Relaxed structures: GaSe

Hydrostatic pressure was applied to GaSe. The atoms and the lattice relaxed at each pressure.

GaSe (R3m), relaxed in vdW-DF3-opt1 (Quantum ESPRESSO):
{"group": "R3m", "cell": {"a": 3.764, "c": 23.757}, "sites": [["Ga", "3a", 0, 0, 0.0978], ["Ga", "3a", 0, 0, 0.9955], ["Se", "3a", 0, 0, 0.2793], ["Se", "3a", 0, 0, 0.4806]]}

GaSe (R3m), at 1.5 GPa, relaxed in HSE06+D3 (VASP):
{"group": "R3m", "cell": {"a": 3.73, "c": 23.579}, "sites": [["Ga", "3a", 0, 0, 0.005], ["Ga", "3a", 0, 0, 0.9018], ["Se", "3a", 0, 0, 0.5194], ["Se", "3a", 0, 0, 0.7206]]}

GaSe (R3m), at 1.5 GPa, relaxed in rev-vdW-DF2 (Quantum ESPRESSO):
{"group": "R3m", "cell": {"a": 3.757, "c": 23.309}, "sites": [["Ga", "3a", 0, 0, 0.0055], ["Ga", "3a", 0, 0, 0.9013], ["Se", "3a", 0, 0, 0.5172], ["Se", "3a", 0, 0, 0.7228]]}

GaSe (R3m), at 1.5 GPa, relaxed in r2SCAN+D3(BJ) (VASP):
{"group": "R3m", "cell": {"a": 3.726, "c": 23.368}, "sites": [["Ga", "3a", 0, 0, 0.0051], ["Ga", "3a", 0, 0, 0.9017], ["Se", "3a", 0, 0, 0.5188], ["Se", "3a", 0, 0, 0.7212]]}

GaSe (R3m), at 1.5 GPa, relaxed in vdW-DF3-opt1 (Quantum ESPRESSO):
{"group": "R3m", "cell": {"a": 3.734, "c": 23.115}, "sites": [["Ga", "3a", 0, 0, 0.0988], ["Ga", "3a", 0, 0, 0.9944], ["Se", "3a", 0, 0, 0.2768], ["Se", "3a", 0, 0, 0.4832]]}

GaSe (R3m), at 1.5 GPa, relaxed in r2SCAN+rVV10 (VASP):
{"group": "R3m", "cell": {"a": 3.732, "c": 23.388}, "sites": [["Ga", "3a", 0, 0, 0.0983], ["Ga", "3a", 0, 0, 0.9949], ["Se", "3a", 0, 0, 0.2787], ["Se", "3a", 0, 0, 0.4813]]}

GaSe (R3m), at 3 GPa, relaxed in HSE06+D3 (VASP):
{"group": "R3m", "cell": {"a": 3.703, "c": 23.067}, "sites": [["Ga", "3a", 0, 0, 0.099], ["Ga", "3a", 0, 0, 0.9942], ["Se", "3a", 0, 0, 0.2773], ["Se", "3a", 0, 0, 0.4827]]}

GaSe (R3m), at 3 GPa, relaxed in rev-vdW-DF2 (Quantum ESPRESSO):
{"group": "R3m", "cell": {"a": 3.727, "c": 22.895}, "sites": [["Ga", "3a", 0, 0, 0.0993], ["Ga", "3a", 0, 0, 0.9939], ["Se", "3a", 0, 0, 0.2756], ["Se", "3a", 0, 0, 0.4845]]}

GaSe (R3m), at 3 GPa, relaxed in r2SCAN+D3(BJ) (VASP):
{"group": "R3m", "cell": {"a": 3.7, "c": 22.949}, "sites": [["Ga", "3a", 0, 0, 0.0057], ["Ga", "3a", 0, 0, 0.9011], ["Se", "3a", 0, 0, 0.5171], ["Se", "3a", 0, 0, 0.7229]]}

GaSe (R3m), at 3 GPa, relaxed in vdW-DF3-opt1 (Quantum ESPRESSO):
{"group": "R3m", "cell": {"a": 3.706, "c": 22.731}, "sites": [["Ga", "3a", 0, 0, 0.0993], ["Ga", "3a", 0, 0, 0.9938], ["Se", "3a", 0, 0, 0.2752], ["Se", "3a", 0, 0, 0.4848]]}

GaSe (R3m), at 3 GPa, relaxed in r2SCAN+rVV10 (VASP):
{"group": "R3m", "cell": {"a": 3.704, "c": 22.994}, "sites": [["Ga", "3a", 0, 0, 0.0057], ["Ga", "3a", 0, 0, 0.9012], ["Se", "3a", 0, 0, 0.5171], ["Se", "3a", 0, 0, 0.7229]]}

GaSe (R3m), at 4.5 GPa, relaxed in HSE06+D3 (VASP):
{"group": "R3m", "cell": {"a": 3.678, "c": 22.726}, "sites": [["Ga", "3a", 0, 0, 0.0063], ["Ga", "3a", 0, 0, 0.9005], ["Se", "3a", 0, 0, 0.5159], ["Se", "3a", 0, 0, 0.7241]]}

GaSe (R3m), at 4.5 GPa, relaxed in rev-vdW-DF2 (Quantum ESPRESSO):
{"group": "R3m", "cell": {"a": 3.7, "c": 22.599}, "sites": [["Ga", "3a", 0, 0, 0.0065], ["Ga", "3a", 0, 0, 0.9004], ["Se", "3a", 0, 0, 0.5143], ["Se", "3a", 0, 0, 0.7256]]}

GaSe (R3m), at 4.5 GPa, relaxed in r2SCAN+D3(BJ) (VASP):
{"group": "R3m", "cell": {"a": 3.675, "c": 22.645}, "sites": [["Ga", "3a", 0, 0, 0.0993], ["Ga", "3a", 0, 0, 0.9939], ["Se", "3a", 0, 0, 0.2759], ["Se", "3a", 0, 0, 0.4841]]}

GaSe (R3m), at 4.5 GPa, relaxed in vdW-DF3-opt1 (Quantum ESPRESSO):
{"group": "R3m", "cell": {"a": 3.68, "c": 22.452}, "sites": [["Ga", "3a", 0, 0, 0.0997], ["Ga", "3a", 0, 0, 0.9934], ["Se", "3a", 0, 0, 0.2741], ["Se", "3a", 0, 0, 0.486]]}

GaSe (R3m), at 4.5 GPa, relaxed in r2SCAN+rVV10 (VASP):
{"group": "R3m", "cell": {"a": 3.679, "c": 22.719}, "sites": [["Ga", "3a", 0, 0, 0.0991], ["Ga", "3a", 0, 0, 0.994], ["Se", "3a", 0, 0, 0.276], ["Se", "3a", 0, 0, 0.484]]}
